Computed properties of YScSn (P4/nmm)

The starting structure is a calculated one from the Open Quantum Materials Database.

We optimised the atoms and lattice with plane-wave r2SCAN in our DFT code, keeping the symmetry. For comparison we relaxed it with the hybrid HSE06 (our DFT code).

Computing times, on virtual CPUs of a shared AMD EPYC server
Method | k-points | One run
r2SCAN (our DFT code) | 8×8×4 | 39 s on 1 CPU
SCAN (VASP) | 8×8×4 | not given
mBEEF (VASP) | 8×8×4 | not given
HSE06 (our DFT code) | 7×7×3 | 59 s on 2 CPUs
HSEsol (our DFT code) | 7×7×3 | 60 s on 2 CPUs
One run is the wall time to compute the 6-atom cell from scratch, at fixed geometry with those k-points, plus any analysis of its bands, orbitals and charges, which differs between methods.

The plasma energy is the unscreened one, from the bands' slopes on the Fermi surface, which was sampled on a fine grid of its own, and not on the k-mesh. It is not the plasmon's energy, which is shifted by transitions between bands. Among metals that have been measured, Drude fits to optical data mostly come within 10% of such values for simple and noble metals. They are up to about 40% lower for transition metals and their compounds, and lower still for strongly correlated ones. The mean over directions is a root mean square. The resistivity is only the part that phonons cause in a perfect, ordered crystal, by the Boltzmann equation with harmonic phonons and no thermal expansion. In tests, half of 74 compounds measured 1.1 to 2 times r2SCAN's value, or 1.2 to 2.1 times PBEsol's, in part from their defects. A quarter measured more, carbides often several times as much, and a few about a third less than was computed. The mean over directions is the inverse of the mean conductivity, and is near a polycrystal's value. HSE06 tends to make a metal's bands too wide and its moments too large, so a GGA is often nearer to measurement.

The crystal is tetragonal (P4/nmm). Its primitive cell in POSCAR format:
YScSn
1.0
4.4163 0 0
0 4.4163 0
0 0 8.1531
Sc Y Sn
2 2 2
Direct
0 0 0
0.5 0.5 0
0.5 0 0.3451
0 0.5 0.6549
0.5 0 0.7379
0 0.5 0.2621

At 0 K, r2SCAN finds no imaginary vibration in a supercell of 108 atoms.

Method | Formation energy (eV/atom) | Volume per atom (Å³) | Resistivity from phonons at 300 K (mean over directions), in μΩ cm | Drude plasma energy (mean over directions), in eV
r2SCAN | −0.776 | 26.50 | 57.7 | 2.24
HSE06 | −0.793 | 26.42 | n/a | n/a

It has no band gap in r2SCAN, and the states at the Fermi level are mainly Y d and Sc d. It has none in HSE06 or HSEsol either.